Relaxed structures: Ge8SSe7

In Ge8SSe7, one Se atom in 14 (site 3 of 5) was replaced by As, Br or I. All runs used one cell of 32 atoms, in which the atoms and the lattice relaxed.

Ge8SSe7 (Pm), relaxed in r2SCAN+rVV10 (our DFT code):
{"group": "Pm", "cell": {"a": 4.542, "b": 7.544, "c": 10.902, "beta": 90.2}, "sites": [["Ge", "1a", 0.6155, 0, 0.6221], ["Ge", "1a", 0.8822, 0, 0.1259], ["Ge", "1b", 0.6144, 0.5, 0.6222], ["Ge", "1b", 0.8924, 0.5, 0.1294], ["Ge", "2c", 0.118, 0.2502, 0.8755], ["Ge", "2c", 0.372, 0.2585, 0.3776], ["S", "1b", 0.0209, 0.5, 0.3462], ["Se", "1a", 0.0069, 0, 0.3536], ["Se", "1a", 0.4918, 0, 0.8512], ["Se", "1b", 0.4923, 0.5, 0.8513], ["Se", "2c", 0.5121, 0.2519, 0.1499], ["Se", "2c", 0.9897, 0.2504, 0.6461]]}

Ge8SSe7 (Pm), relaxed in rVV10 (our DFT code):
{"group": "Pm", "cell": {"a": 4.516, "b": 7.817, "c": 11.161, "beta": 90.27}, "sites": [["Ge", "1a", 0.6213, 0, 0.6235], ["Ge", "1a", 0.8755, 0, 0.1274], ["Ge", "1b", 0.6217, 0.5, 0.6228], ["Ge", "1b", 0.886, 0.5, 0.131], ["Ge", "2c", 0.1256, 0.2503, 0.8746], ["Ge", "2c", 0.3645, 0.259, 0.3763], ["S", "1b", 0.0029, 0.5, 0.3485], ["Se", "1a", 0.5101, 0, 0.854], ["Se", "1a", 0.9892, 0, 0.3564], ["Se", "1b", 0.5108, 0.5, 0.853], ["Se", "2c", 0.0071, 0.2503, 0.6437], ["Se", "2c", 0.4941, 0.2517, 0.1471]]}

Ge8SSe7 (Pm), relaxed in vdW-DF3-opt2 (Quantum ESPRESSO):
{"group": "Pm", "cell": {"a": 4.42, "b": 7.645, "c": 10.861, "beta": 90.2}, "sites": [["Ge", "1a", 0.6156, 0, 0.6206], ["Ge", "1a", 0.8817, 0, 0.1243], ["Ge", "1b", 0.6153, 0.5, 0.6201], ["Ge", "1b", 0.8925, 0.5, 0.1284], ["Ge", "2c", 0.119, 0.2503, 0.8772], ["Ge", "2c", 0.3712, 0.2582, 0.3791], ["S", "1b", 0.0074, 0.5, 0.3492], ["Se", "1a", 0.5038, 0, 0.8532], ["Se", "1a", 0.9954, 0, 0.3554], ["Se", "1b", 0.5045, 0.5, 0.8524], ["Se", "2c", 0.0014, 0.2504, 0.6442], ["Se", "2c", 0.5003, 0.2519, 0.1477]]}

Ge8SSe7 (Pm), relaxed in LDA (CP2K):
{"group": "Pm", "cell": {"a": 4.273, "b": 7.567, "c": 10.544, "beta": 90.2}, "sites": [["Ge", "1a", 0.6104, 0, 0.616], ["Ge", "1a", 0.8866, 0, 0.1195], ["Ge", "1b", 0.6104, 0.5, 0.6148], ["Ge", "1b", 0.8982, 0.5, 0.1252], ["Ge", "2c", 0.1151, 0.2506, 0.8822], ["Ge", "2c", 0.3745, 0.2583, 0.3837], ["S", "1b", 0.0034, 0.5, 0.3518], ["Se", "1a", 0.5088, 0, 0.8554], ["Se", "1a", 0.9899, 0, 0.357], ["Se", "1b", 0.5099, 0.5, 0.854], ["Se", "2c", 0.0058, 0.2504, 0.642], ["Se", "2c", 0.4958, 0.2522, 0.1452]]}

As substituting for Se (site 3 of 5) in Ge8SSe7 (Pm), 1 in 14, relaxed in r2SCAN+rVV10 (our DFT code):
32
Lattice="9.0982 0.0005 -0.0397 4.5486 -7.4886 -0.0156 4.5993 0.0065 -10.8443" pbc="T T T"
Ge 9.698 -5.609 -9.554
Ge 9.669 -1.887 -9.521
Ge 14.212 -1.85 -9.54
Ge 14.18 -5.608 -9.424
Se 6.802 -3.736 -9.271
Se 11.351 0.004 -9.29
Se 11.374 -7.48 -9.231
Se 11.382 -3.745 -9.219
Se 9.048 -5.608 -7.05
As 13.713 -5.609 -6.954
Se 9.086 -1.887 -7.027
Se 4.538 -1.848 -7.002
Ge 16.451 -7.475 -6.819
Ge 7.352 -3.743 -6.783
Ge 12.015 -7.449 -6.722
Ge 12.022 -3.772 -6.716
Ge 6.154 -5.551 -4.291
Ge 10.799 -5.557 -4.173
Ge 10.808 -1.955 -4.168
Ge 6.253 -1.912 -4.149
Se 9.121 -0.029 -3.873
Se 9.146 -7.479 -3.835
S 9.22 -3.753 -3.774
S 4.631 -3.714 -3.791
Se 6.882 -5.599 -1.698
Se 11.473 -5.601 -1.693
Se 6.905 -1.889 -1.652
Se 2.357 -1.882 -1.632
Ge 8.606 -3.773 -1.402
Ge 4.093 -3.742 -1.419
Ge 8.592 0 -1.387
Ge 8.553 -7.455 -1.346

As substituting for Se (site 3 of 5) in Ge8SSe7 (Pm), 1 in 14, relaxed in rVV10 (our DFT code):
32
Lattice="8.9336 0.0011 -0.0208 4.4659 -7.7899 -0.0027 4.4918 0.0118 -11.2453" pbc="T T T"
Ge 9.577 -5.832 -9.87
Ge 9.534 -1.962 -9.82
Ge 5.063 -1.917 -9.808
Ge 13.942 -5.829 -9.702
Se 6.795 -3.882 -9.663
Se 11.261 0.009 -9.683
Se 11.309 -3.887 -9.612
Se 6.838 0.008 -9.625
Se 9.009 -5.83 -7.262
Se 9.041 -1.971 -7.215
Se 4.575 -1.9 -7.202
Ge 16.182 -7.743 -7.129
As 13.586 -5.831 -7.127
Ge 7.251 -3.914 -7.11
Ge 11.853 -7.763 -7.029
Ge 11.856 -3.895 -7.018
Ge 6.012 -5.773 -4.278
Ge 10.527 -5.772 -4.251
Ge 6.07 -1.996 -4.22
Ge 10.541 -2.037 -4.231
Se 8.822 -7.779 -4.021
Se 8.827 -0.019 -4.029
S 4.417 -3.876 -3.931
S 8.889 -3.902 -3.934
Se 6.622 -5.827 -1.654
Se 11.097 -5.827 -1.684
Se 2.164 -1.958 -1.638
Se 6.627 -1.958 -1.648
Ge 12.821 -7.782 -1.467
Ge 3.934 -3.899 -1.494
Ge 8.398 -3.909 -1.486
Ge 8.353 -7.771 -1.443

As substituting for Se (site 3 of 5) in Ge8SSe7 (Pm), 1 in 14, relaxed in vdW-DF3-opt2 (Quantum ESPRESSO):
32
Lattice="8.7616 0.0008 -0.0067 4.3802 -7.6028 0.0003 4.3894 0.0058 -10.9192" pbc="T T T"
Ge 9.329 -5.695 -9.602
Ge 9.283 -1.918 -9.556
Ge 13.662 -1.873 -9.561
Ge 13.604 -5.692 -9.451
Se 6.596 -3.794 -9.369
Se 10.976 0.006 -9.378
Se 11.025 -3.796 -9.303
Se 6.641 0.004 -9.315
Se 8.759 -5.693 -7.049
Se 4.417 -1.859 -7.001
Se 8.799 -1.932 -7.005
Ge 15.795 -7.564 -6.87
As 13.276 -5.694 -6.923
Ge 7.033 -3.824 -6.862
Ge 11.572 -7.575 -6.771
Ge 11.572 -3.814 -6.767
Ge 5.948 -5.638 -4.195
Ge 10.38 -5.642 -4.15
Ge 10.393 -1.986 -4.135
Ge 6.005 -1.944 -4.132
Se 8.71 -7.594 -3.881
Se 8.709 -0.021 -3.892
S 4.373 -3.782 -3.821
S 8.77 -3.811 -3.813
Se 6.539 -5.688 -1.614
Se 10.939 -5.689 -1.632
Se 2.172 -1.912 -1.602
Se 6.551 -1.916 -1.606
Ge 8.237 -7.584 -1.355
Ge 12.625 -7.6 -1.377
Ge 3.908 -3.805 -1.418
Ge 8.283 -3.819 -1.401

As substituting for Se (site 3 of 5) in Ge8SSe7 (Pm), 1 in 14, relaxed in LDA (CP2K):
32
Lattice="8.5069 0.0012 -0.0238 4.2525 -7.5177 -0.002 4.2826 0.0153 -10.578" pbc="T T T"
Ge 9.071 -5.623 -9.371
Ge 9.031 -1.89 -9.333
Ge 13.273 -1.854 -9.342
Ge 13.241 -5.622 -9.239
Se 6.447 -3.745 -9.092
Se 10.7 0.011 -9.112
Se 10.743 -3.752 -9.016
Se 6.478 0.01 -9.037
Se 8.529 -5.622 -6.812
Se 8.571 -1.895 -6.789
Se 4.321 -1.836 -6.77
As 12.917 -5.627 -6.738
Ge 15.335 -7.475 -6.605
Ge 6.83 -3.767 -6.583
Ge 11.23 -7.475 -6.493
Ge 11.242 -3.773 -6.472
Ge 5.781 -5.573 -4.142
Ge 10.077 -5.577 -4.104
Ge 10.1 -1.97 -4.091
Ge 5.844 -1.91 -4.08
Se 8.431 -7.506 -3.766
Se 8.444 -0.019 -3.802
S 8.498 -3.767 -3.722
S 4.24 -3.733 -3.742
Se 10.612 -5.617 -1.585
Se 6.33 -5.617 -1.546
Se 2.097 -1.89 -1.532
Se 6.349 -1.891 -1.543
Ge 12.278 -7.509 -1.297
Ge 3.82 -3.757 -1.347
Ge 8.059 -3.773 -1.315
Ge 8.006 -7.493 -1.244

Br substituting for Se (site 3 of 5) in Ge8SSe7 (Pm), 1 in 14, relaxed in r2SCAN+rVV10 (our DFT code):
32
Lattice="8.9852 0.0091 0.0351 4.4848 -7.5128 0.0083 4.4494 -0.0089 -10.9602" pbc="T T T"
Ge 14.297 -5.625 -10.183
Ge 9.482 -1.88 -9.609
Ge 13.975 -1.878 -9.587
Ge 9.473 -5.63 -9.543
Se 11.187 -3.755 -9.268
Se 6.76 -3.725 -9.348
Se 6.694 -0.005 -9.281
Se 11.249 -0.035 -9.322
Se 4.426 -1.876 -7.064
Se 8.913 -1.898 -7.051
Se 8.938 -5.635 -7.028
Br 13.324 -5.623 -7.036
Ge 16.175 -7.487 -6.779
Ge 7.183 -3.783 -6.808
Ge 11.557 -3.607 -6.752
Ge 7.072 -0.15 -6.775
Ge 6.145 -5.571 -4.086
Ge 10.589 -5.557 -4.119
Ge 6.145 -1.949 -4.106
Ge 10.635 -1.929 -4.085
Se 8.952 -7.512 -3.844
Se 13.449 -7.505 -3.799
S 9.018 -3.75 -3.75
S 4.539 -3.756 -3.745
Se 6.734 -5.626 -1.591
Se 2.268 -1.897 -1.605
Se 6.762 -1.89 -1.587
Se 11.297 -5.624 -1.539
Ge 8.469 -3.759 -1.378
Ge 4.058 -3.715 -1.352
Ge 3.947 -0.006 -1.361
Ge 8.514 -0.05 -1.294

Br substituting for Se (site 3 of 5) in Ge8SSe7 (Pm), 1 in 14, relaxed in rVV10 (our DFT code):
32
Lattice="9.0588 -0.0007 0.0393 4.5299 -7.7694 0.0195 4.4816 -0.0005 -11.1727" pbc="T T T"
Ge 14.407 -5.821 -10.241
Ge 5.084 -1.945 -9.807
Ge 9.614 -1.945 -9.79
Ge 9.62 -5.821 -9.718
Se 6.881 -3.859 -9.515
Se 11.373 -3.876 -9.456
Se 6.838 -0.006 -9.483
Se 11.405 -0.021 -9.504
Se 9.066 -1.964 -7.161
Se 4.538 -1.919 -7.179
Se 9.093 -5.821 -7.126
Br 13.54 -5.817 -7.143
Ge 7.299 -7.739 -6.917
Ge 7.298 -3.908 -6.912
Ge 11.704 -3.726 -6.888
Ge 7.17 -0.158 -6.918
Ge 6.151 -5.762 -4.158
Ge 10.63 -5.754 -4.199
Ge 6.145 -2.025 -4.176
Ge 10.67 -2.003 -4.154
Se 4.423 -0.005 -3.96
S 4.5 -3.889 -3.852
S 9.015 -3.886 -3.853
Se 8.958 -0.001 -3.921
Se 6.716 -5.818 -1.592
Se 2.212 -1.962 -1.612
Se 6.745 -1.958 -1.593
Se 11.32 -5.823 -1.549
Ge 4.043 -3.852 -1.41
Ge 8.5 -3.889 -1.421
Ge 3.927 -0.005 -1.402
Ge 8.531 -0.042 -1.349

Br substituting for Se (site 3 of 5) in Ge8SSe7 (Pm), 1 in 14, relaxed in vdW-DF3-opt2 (Quantum ESPRESSO):
32
Lattice="8.7548 0.008 0.0272 4.3708 -7.6131 0.003 4.3449 -0.0116 -10.9345" pbc="T T T"
Ge 13.9 -5.703 -10.105
Ge 9.242 -5.706 -9.551
Ge 9.242 -1.912 -9.616
Ge 13.62 -1.903 -9.599
Se 6.632 -3.787 -9.322
Se 10.96 -3.803 -9.271
Se 6.581 -0.011 -9.284
Se 11.006 -0.028 -9.306
Se 8.772 -5.713 -6.999
Br 13.045 -5.702 -7.017
Se 4.37 -1.897 -7.039
Se 8.742 -1.933 -7.028
Ge 7.01 -3.837 -6.763
Ge 6.872 -0.165 -6.758
Ge 15.769 -7.591 -6.745
Ge 11.245 -3.651 -6.737
Ge 5.999 -5.648 -4.097
Ge 10.324 -5.632 -4.14
Ge 5.999 -1.977 -4.113
Ge 10.371 -1.95 -4.095
Se 4.312 -0.002 -3.866
Se 13.065 -7.606 -3.828
S 4.376 -3.807 -3.772
S 8.734 -3.798 -3.777
Se 6.518 -5.702 -1.577
Se 2.166 -1.927 -1.584
Se 6.545 -1.913 -1.571
Se 10.973 -5.7 -1.538
Ge 3.969 -3.775 -1.353
Ge 8.263 -3.805 -1.374
Ge 3.854 -0.013 -1.35
Ge 8.31 -0.043 -1.299

Br substituting for Se (site 3 of 5) in Ge8SSe7 (Pm), 1 in 14, relaxed in LDA (CP2K):
32
Lattice="8.4261 0.0124 0.0311 4.203 -7.5417 -0.0039 4.1764 -0.0224 -10.6729" pbc="T T T"
Ge 13.311 -5.652 -9.835
Ge 8.865 -5.656 -9.379
Ge 8.861 -1.91 -9.428
Ge 13.076 -1.89 -9.409
Se 6.395 -3.767 -9.101
Se 10.57 -3.774 -9.069
Se 6.354 -0.021 -9.081
Se 10.604 -0.032 -9.088
Se 4.22 -1.897 -6.853
Se 8.458 -5.671 -6.82
Br 12.572 -5.652 -6.836
Se 8.43 -1.924 -6.838
Ge 6.561 -0.178 -6.559
Ge 15.142 -7.533 -6.54
Ge 6.716 -3.811 -6.543
Ge 10.766 -3.623 -6.53
Ge 9.954 -5.563 -4.106
Ge 5.806 -5.59 -4.037
Ge 5.798 -1.964 -4.048
Ge 10.006 -1.921 -4.027
Se 8.33 -7.543 -3.802
Se 12.55 -7.525 -3.769
S 4.202 -3.774 -3.708
S 8.386 -3.751 -3.708
Se 6.252 -5.648 -1.519
Se 10.54 -5.642 -1.503
Se 2.067 -1.916 -1.526
Se 6.279 -1.889 -1.513
Ge 3.851 -3.756 -1.301
Ge 7.984 -3.763 -1.314
Ge 3.747 -0.018 -1.291
Ge 8.03 -0.029 -1.247

I substituting for Se (site 3 of 5) in Ge8SSe7 (Pm), 1 in 14, relaxed in r2SCAN+rVV10 (our DFT code):
32
Lattice="9.0501 0.0156 0.0574 4.5116 -7.5371 0.0158 4.4536 -0.0108 -10.9792" pbc="T T T"
Ge 14.39 -5.637 -10.137
Ge 9.5 -1.862 -9.62
Ge 14.029 -1.894 -9.587
Ge 9.473 -5.644 -9.539
Se 6.795 -3.727 -9.375
Se 11.18 -3.749 -9.287
Se 6.66 -0.017 -9.306
Se 11.318 -0.04 -9.334
Se 4.404 -1.888 -7.092
Se 8.919 -1.902 -7.068
Se 8.965 -5.653 -7.027
I 13.421 -5.639 -7.021
Ge 16.272 -7.506 -6.778
Ge 7.214 -3.796 -6.827
Ge 11.515 -3.532 -6.766
Ge 7 -0.229 -6.801
Ge 6.208 -5.59 -4.055
Ge 10.686 -5.569 -4.082
Ge 6.207 -1.958 -4.083
Ge 10.729 -1.932 -4.049
Se 9.042 -7.531 -3.838
Se 9.058 0.008 -3.776
S 4.6 -3.767 -3.724
S 9.11 -3.759 -3.731
Se 6.808 -5.644 -1.571
Se 2.307 -1.901 -1.603
Se 6.828 -1.896 -1.574
Se 11.39 -5.636 -1.521
Ge 8.539 -3.769 -1.365
Ge 3.992 -0.007 -1.366
Ge 4.086 -3.732 -1.346
Ge 8.573 -0.046 -1.277

I substituting for Se (site 3 of 5) in Ge8SSe7 (Pm), 1 in 14, relaxed in rVV10 (our DFT code):
32
Lattice="9.0397 0.0092 0.0362 4.5123 -7.8121 0.0075 4.4759 -0.0109 -11.2544" pbc="T T T"
Ge 14.403 -5.846 -10.331
Ge 14.087 -1.967 -9.866
Ge 9.565 -1.931 -9.89
Ge 9.556 -5.848 -9.789
Se 6.885 -3.878 -9.606
Se 11.296 -3.877 -9.551
Se 6.777 -0.023 -9.568
Se 11.402 -0.023 -9.589
Se 4.507 -1.951 -7.267
Se 9.022 -1.964 -7.253
Se 9.08 -5.857 -7.189
I 13.506 -5.846 -7.185
Ge 7.295 -7.795 -7.003
Ge 7.294 -3.926 -6.99
Ge 11.555 -3.66 -6.971
Ge 7.043 -0.237 -6.999
Ge 10.619 -5.776 -4.207
Ge 6.154 -2.039 -4.192
Ge 10.67 -2.013 -4.169
Ge 6.167 -5.798 -4.142
Se 4.435 -0.002 -3.983
S 4.515 -3.91 -3.856
S 9.01 -3.905 -3.865
Se 8.965 -0.003 -3.928
Se 6.724 -5.857 -1.584
Se 11.32 -5.854 -1.577
Se 2.228 -1.979 -1.63
Se 6.746 -1.969 -1.613
Ge 4.056 -3.879 -1.423
Ge 8.499 -3.908 -1.431
Ge 8.537 -0.052 -1.365
Ge 3.949 -0.02 -1.42

I substituting for Se (site 3 of 5) in Ge8SSe7 (Pm), 1 in 14, relaxed in vdW-DF3-opt2 (Quantum ESPRESSO):
32
Lattice="8.8114 0.0089 0.0254 4.3985 -7.6414 0.0011 4.375 -0.0125 -10.9762" pbc="T T T"
Ge 14.025 -5.721 -10.141
Ge 9.291 -1.898 -9.672
Ge 13.699 -1.928 -9.654
Ge 9.275 -5.724 -9.579
Se 6.7 -3.792 -9.374
Se 11.102 -0.034 -9.359
Se 10.984 -3.8 -9.323
Se 6.578 -0.025 -9.333
Se 4.383 -1.921 -7.09
Se 8.783 -1.923 -7.082
Se 8.838 -5.733 -7.025
I 13.155 -5.724 -7.035
Ge 15.9 -7.627 -6.794
Ge 7.083 -3.842 -6.806
Ge 11.228 -3.591 -6.785
Ge 6.83 -0.235 -6.807
Ge 6.05 -5.671 -4.074
Ge 10.396 -5.65 -4.136
Ge 6.043 -1.988 -4.112
Ge 10.445 -1.959 -4.092
Se 8.756 -7.642 -3.877
S 4.423 -3.822 -3.765
S 8.808 -3.813 -3.781
Se 8.77 0.001 -3.825
Se 6.581 -5.725 -1.562
Se 11.063 -5.722 -1.552
Se 2.198 -1.935 -1.589
Se 6.601 -1.923 -1.578
Ge 3.998 -3.79 -1.356
Ge 8.323 -3.818 -1.377
Ge 3.889 -0.016 -1.361
Ge 8.363 -0.049 -1.302

I substituting for Se (site 3 of 5) in Ge8SSe7 (Pm), 1 in 14, relaxed in LDA (CP2K):
32
Lattice="8.4748 0.004 0.0298 4.2346 -7.5763 0.0025 4.2024 -0.0164 -10.7201" pbc="T T T"
Ge 13.442 -5.678 -9.901
Ge 8.904 -1.902 -9.486
Ge 13.141 -1.923 -9.464
Ge 8.894 -5.678 -9.397
Se 6.461 -3.768 -9.152
Se 10.588 -3.776 -9.123
Se 6.342 -0.033 -9.135
Se 10.692 -0.042 -9.147
I 12.668 -5.681 -6.856
Se 4.229 -1.923 -6.902
Se 8.465 -1.903 -6.892
Se 8.522 -5.688 -6.834
Ge 6.787 -3.803 -6.577
Ge 10.743 -3.58 -6.577
Ge 6.515 -0.232 -6.613
Ge 11.034 -0.007 -6.582
Ge 10.014 -5.591 -4.101
Ge 5.86 -5.619 -4.004
Ge 5.84 -1.982 -4.05
Ge 10.075 -1.943 -4.024
Se 12.651 -7.577 -3.761
Se 4.163 -0.007 -3.813
S 4.25 -3.794 -3.698
S 8.455 -3.776 -3.702
Se 6.312 -5.676 -1.495
Se 10.633 -5.675 -1.517
Se 2.097 -1.925 -1.528
Se 6.328 -1.903 -1.517
Ge 3.886 -3.765 -1.3
Ge 8.038 -3.777 -1.307
Ge 3.775 -0.021 -1.304
Ge 8.082 -0.042 -1.254
